Relaxed structures: Ga3AlAs4

One point defect at a time was put into Ga3AlAs4: As-on-Al antisite; As-on-Ga antisite (site 1 of 2). The perfect cell has 32 atoms. Its lattice was held, and the atoms relaxed.

A neutral As-on-Al antisite in Ga3AlAs4 (Amm2), 32-atom cell, relaxed in PBE (GPAW):
{"group": "Cmm2", "cell": {"a": 8.154, "b": 16.293, "c": 11.504}, "sites": [["Al", "2b", 0, 0.5, 0.998], ["Al", "4e", 0, 0.2485, 0.5002], ["As", "2a", 0, 0, 0.0013], ["As", "4c", 0.25, 0.25, 0.1251], ["As", "4c", 0.25, 0.25, 0.6218], ["As", "4d", 0.2359, 0.5, 0.1307], ["As", "4d", 0.2495, 0, 0.6247], ["As", "4e", 0, 0.125, 0.3747], ["As", "4e", 0, 0.1303, 0.8692], ["As", "4e", 0, 0.3734, 0.3784], ["As", "4e", 0, 0.3758, 0.875], ["Ga", "2a", 0, 0, 0.4994], ["Ga", "2b", 0, 0.5, 0.5004], ["Ga", "4e", 0, 0.2513, 0.0005], ["Ga", "8f", 0.2475, 0.3743, 0.7479], ["Ga", "8f", 0.2479, 0.3739, 0.2522]]}

A neutral As-on-Ga antisite (site 1 of 2) in Ga3AlAs4 (Amm2), 32-atom cell, relaxed in PBE (GPAW):
32
Lattice="8.1536 0 0 -4.0768 -8.1467 0 0 0 -11.5038" pbc="T T T"
Ga -0.015 -4.069 -11.486
Ga 4.092 -4.069 -11.486
Al 0.019 -0.018 -11.481
Al 4.057 -0.018 -11.481
As 0.002 -6.121 -10.072
As 4.075 -6.121 -10.072
As 0.011 -2.033 -10.052
As 4.066 -2.033 -10.052
Ga -2.038 -6.104 -8.634
Ga 2.038 -6.104 -8.63
Ga 2.038 -2.063 -8.612
Ga 6.115 -2.02 -8.639
As 2.038 -8.137 -7.191
As 2.038 -4.085 -7.161
As 6.115 -4.053 -7.206
As 2.038 -0.007 -7.206
Al -0.017 -4.047 -5.778
Al 4.093 -4.047 -5.778
Ga 0.007 -0.007 -5.772
Ga 4.07 -0.007 -5.772
As -0.093 -6.085 -4.387
As 4.17 -6.085 -4.387
As -0.004 -2.037 -4.324
As 4.081 -2.037 -4.324
As 2.038 -6.127 -2.882
Ga 6.115 -2.056 -2.881
Ga 2.038 -2.011 -2.896
Ga -2.038 -6.113 -2.846
As -2.038 -4.076 -1.433
As 2.038 -3.995 -1.397
As 2.038 -0.001 -1.42
As 6.115 -0.119 -1.33
